Relaxed structures: Fe3CoNi12

The amount of Cu in Fe3CoNi12 was varied, by putting it in place of one Ni atom (site 1 of 5) in cells of 32 and 16 atoms. In each cell the atoms and the lattice relaxed.

Fe3CoNi12 (P4/mmm), spin-polarized, relaxed in HSE06:
{"group": "P4/mmm", "cell": {"a": 3.534, "c": 14.381}, "sites": [["Co", "1b", 0, 0, 0.5], ["Fe", "1a", 0, 0, 0], ["Fe", "2g", 0, 0, 0.2495], ["Ni", "1c", 0.5, 0.5, 0], ["Ni", "1d", 0.5, 0.5, 0.5], ["Ni", "2h", 0.5, 0.5, 0.2479], ["Ni", "4i", 0, 0.5, 0.1242], ["Ni", "4i", 0, 0.5, 0.3723]]}

Cu substituting for Ni (site 1 of 5) in Fe3CoNi12 (P4/mmm), 4.17% Cu, spin-polarized, relaxed in r2SCAN:
{"group": "I4/mmm", "cell": {"a": 4.963, "c": 28.126}, "sites": [["Co", "4d", 0, 0.5, 0.25], ["Cu", "2a", 0, 0, 0], ["Fe", "4c", 0, 0.5, 0], ["Fe", "8g", 0, 0.5, 0.1252], ["Ni", "2b", 0, 0, 0.5], ["Ni", "4e", 0, 0, 0.1251], ["Ni", "4e", 0, 0, 0.25], ["Ni", "4e", 0, 0, 0.3748], ["Ni", "16m", 0.2491, 0.2491, 0.4372], ["Ni", "16m", 0.25, 0.25, 0.3125]]}

Cu substituting for Ni (site 1 of 5) in Fe3CoNi12 (P4/mmm), 4.17% Cu, spin-polarized, relaxed in PBEsol:
{"group": "I4/mmm", "cell": {"a": 4.942, "c": 27.785}, "sites": [["Co", "4d", 0, 0.5, 0.25], ["Cu", "2a", 0, 0, 0], ["Fe", "4c", 0, 0.5, 0], ["Fe", "8g", 0, 0.5, 0.1255], ["Ni", "2b", 0, 0, 0.5], ["Ni", "4e", 0, 0, 0.1252], ["Ni", "4e", 0, 0, 0.2501], ["Ni", "4e", 0, 0, 0.3746], ["Ni", "16m", 0.2489, 0.2489, 0.4371], ["Ni", "16m", 0.25, 0.25, 0.312]]}

Cu substituting for Ni (site 1 of 5) in Fe3CoNi12 (P4/mmm), 8.33% Cu, spin-polarized, relaxed in r2SCAN (doubtful):
{"group": "P4/mmm", "cell": {"a": 3.537, "c": 13.899}, "sites": [["Co", "1b", 0, 0, 0.5], ["Cu", "1c", 0.5, 0.5, 0], ["Fe", "1a", 0, 0, 0], ["Fe", "2g", 0, 0, 0.2519], ["Ni", "1d", 0.5, 0.5, 0.5], ["Ni", "2h", 0.5, 0.5, 0.25], ["Ni", "4i", 0, 0.5, 0.126], ["Ni", "4i", 0, 0.5, 0.3753]]}

Cu substituting for Ni (site 1 of 5) in Fe3CoNi12 (P4/mmm), 8.33% Cu, spin-polarized, relaxed in PBEsol:
{"group": "P4/mmm", "cell": {"a": 3.5, "c": 13.872}, "sites": [["Co", "1b", 0, 0, 0.5], ["Cu", "1c", 0.5, 0.5, 0], ["Fe", "1a", 0, 0, 0], ["Fe", "2g", 0, 0, 0.2517], ["Ni", "1d", 0.5, 0.5, 0.5], ["Ni", "2h", 0.5, 0.5, 0.2505], ["Ni", "4i", 0, 0.5, 0.126], ["Ni", "4i", 0, 0.5, 0.3761]]}

Cu substituting for Ni (site 1 of 5) in Fe3CoNi12 (P4/mmm), 8.33% Cu, spin-polarized, relaxed in HSE06:
{"group": "P4/mmm", "cell": {"a": 3.557, "c": 14.264}, "sites": [["Co", "1b", 0, 0, 0.5], ["Cu", "1c", 0.5, 0.5, 0], ["Fe", "1a", 0, 0, 0], ["Fe", "2g", 0, 0, 0.2495], ["Ni", "1d", 0.5, 0.5, 0.5], ["Ni", "2h", 0.5, 0.5, 0.2471], ["Ni", "4i", 0, 0.5, 0.125], ["Ni", "4i", 0, 0.5, 0.3719]]}
